Crystal record: ZrMo2PtS8 (P3m1)

This crystal was modelled from ZrTi2PtS8 (P3m1; itself made from ZrS2 by substitution) by replacing Ti by Mo.

VASP relaxed the cell in r2SCAN+D3(BJ), with PBE PAW potentials (S, Zr_sv, Mo_sv, Pt), a 500 eV cutoff, Gaussian smearing of 0.1 eV. That geometry also served for the hybrid HSE06+D3(BJ) (VASP).

Computing times, on virtual CPUs of a shared Intel Xeon server
Method | k-points | One run
r2SCAN+D3(BJ) (VASP) | 11×11×2 | not given
r2SCAN+D3(BJ) (GPAW) | 11×11×2 | 3.7 min on 8 CPUs
OFR2 (VASP) | 11×11×2 | not given
HSE06+D3(BJ) (VASP) | 10×10×2 | not given
PBEsol+DMFT (w2dynamics) | 12×12×2 | not given
One run is the wall time to compute the 12-atom cell from scratch, at fixed geometry with those k-points, plus any analysis of its bands, orbitals and charges, which differs between methods. HSE06+D3(BJ) (VASP) takes its exact exchange from every second k-point along each axis. DMFT's k-points and times are for primitive cells, which can have fewer atoms, and one run covers its bands and all the iterations of its loop.

A machine-learned potential finds that this structure, once disturbed, distorts and gains at least 57 meV per atom. The formation energy's elemental references include the S8 molecule. HSE06+D3(BJ) tends to make a metal's bands too wide and its moments too large, so a GGA is often nearer to measurement. The density of states is a broadened average over interpolated bands, and can be 20% or more from the value at the Fermi level itself.

data_ZrMo2PtS8
_symmetry_space_group_name_H-M 'P3m1'
_symmetry_Int_Tables_number 156
_cell_length_a 3.433
_cell_length_b 3.433
_cell_length_c 22.561
_cell_angle_alpha 90
_cell_angle_beta 90
_cell_angle_gamma 120
loop_
_atom_site_label
_atom_site_fract_x
_atom_site_fract_y
_atom_site_fract_z
S1 0.6667 0.3333 0.1787
S2 0.3333 0.6667 0.0522
S3 0.6667 0.3333 0.4407
S4 0.3333 0.6667 0.3161
S5 0.6667 0.3333 0.6893
S6 0.3333 0.6667 0.5683
S7 0.6667 0.3333 0.9378
S8 0.3333 0.6667 0.8169
Mo1 0 0 0.5045
Mo2 0 0 0.7532
Zr1 0 0 0.2474
Pt1 0 0 0.9949

Property | r2SCAN+D3(BJ) | HSE06+D3(BJ)
Formation energy (eV/atom) | −0.899 | n/a
Volume per atom (Å³) | 19.19 | n/a
Density of states within 0.4 eV of E_F (states/eV per atom) | 0.31 | 0.19

It has no band gap in r2SCAN+D3(BJ), and the states at the Fermi level are mainly Mo d and S p. It has none in HSE06+D3(BJ) either. The tight-binding model GFN1-xTB disagrees on the density of states within 0.4 eV of E_F, giving 0.57 states/eV per atom. Dynamical mean-field theory (PBEsol+DMFT in w2dynamics; U = 3.2 eV and J = 0.53 eV on Mo d; a static U of 3 eV on S p) describes the paramagnet at 600 K. Such results depend on U and J, and some true Mott insulators stay metals. The paramagnet is a Fermi liquid. It has a mass enhancement of 1.2 and no large unscreened d moment.